Relaxed structures: SnGeSe4

In SnGeSe4, every Ge atom was replaced by Ti or Hf. Each began in the structure of SnGeSe4, and the atoms and the lattice relaxed within its symmetry.

SnGeSe4 (P-42c), relaxed in r2SCAN (VASP):
{"group": "P-42c", "cell": {"a": 5.979, "c": 9.9}, "sites": [["Ge", "2b", 0, 0.5, 0.75], ["Se", "8n", 0.2539, 0.2767, 0.625], ["Sn", "2e", 0, 0, 0]]}

SnGeSe4 (P-42c), relaxed in revTPSS (VASP):
{"group": "P-42c", "cell": {"a": 6.051, "c": 9.623}, "sites": [["Ge", "2b", 0, 0.5, 0.75], ["Se", "8n", 0.2549, 0.2756, 0.6244], ["Sn", "2e", 0, 0, 0]]}

SnTiSe4 (P-42c), relaxed in PBEsol (VASP):
{"group": "P-42c", "cell": {"a": 5.652, "c": 10.586}, "sites": [["Se", "8n", 0.2664, 0.2727, 0.1304], ["Sn", "2e", 0, 0, 0], ["Ti", "2b", 0, 0.5, 0.75]]}

SnTiSe4 (P-42c), relaxed in LDA (GPAW):
{"group": "P-42c", "cell": {"a": 5.49, "c": 10.575}, "sites": [["Se", "8n", 0.266, 0.2818, 0.1308], ["Sn", "2e", 0, 0, 0], ["Ti", "2b", 0, 0.5, 0.75]]}

SnTiSe4 (P-42c), relaxed in revTPSS (VASP):
{"group": "P-42c", "cell": {"a": 5.788, "c": 10.486}, "sites": [["Se", "8n", 0.2647, 0.2651, 0.1295], ["Sn", "2e", 0, 0, 0], ["Ti", "2b", 0, 0.5, 0.75]]}

SnHfSe4 (P-42c), relaxed in r2SCAN (VASP):
{"group": "P-42c", "cell": {"a": 5.959, "c": 10.804}, "sites": [["Hf", "2b", 0, 0.5, 0.75], ["Se", "8n", 0.2554, 0.2594, 0.1246], ["Sn", "2e", 0, 0, 0]]}

SnHfSe4 (P-42c), relaxed in PBEsol (VASP):
{"group": "P-42c", "cell": {"a": 5.753, "c": 10.887}, "sites": [["Hf", "2b", 0, 0.5, 0.75], ["Se", "8n", 0.2553, 0.2752, 0.1258], ["Sn", "2e", 0, 0, 0]]}

SnTiSe4 (P-42c), held on the lattice of SnGeSe4, relaxed in r2SCAN (VASP):
{"group": "P-42c", "cell": {"a": 5.979, "c": 9.901}, "sites": [["Se", "8n", 0.2565, 0.2646, 0.6292], ["Sn", "2e", 0, 0, 0], ["Ti", "2b", 0, 0.5, 0.75]]}

SnTiSe4 (P-42c), held on the lattice of SnGeSe4, relaxed in PBEsol (VASP):
{"group": "P-42c", "cell": {"a": 5.83, "c": 9.954}, "sites": [["Se", "8n", 0.2646, 0.2682, 0.1315], ["Sn", "2e", 0, 0, 0], ["Ti", "2b", 0, 0.5, 0.75]]}
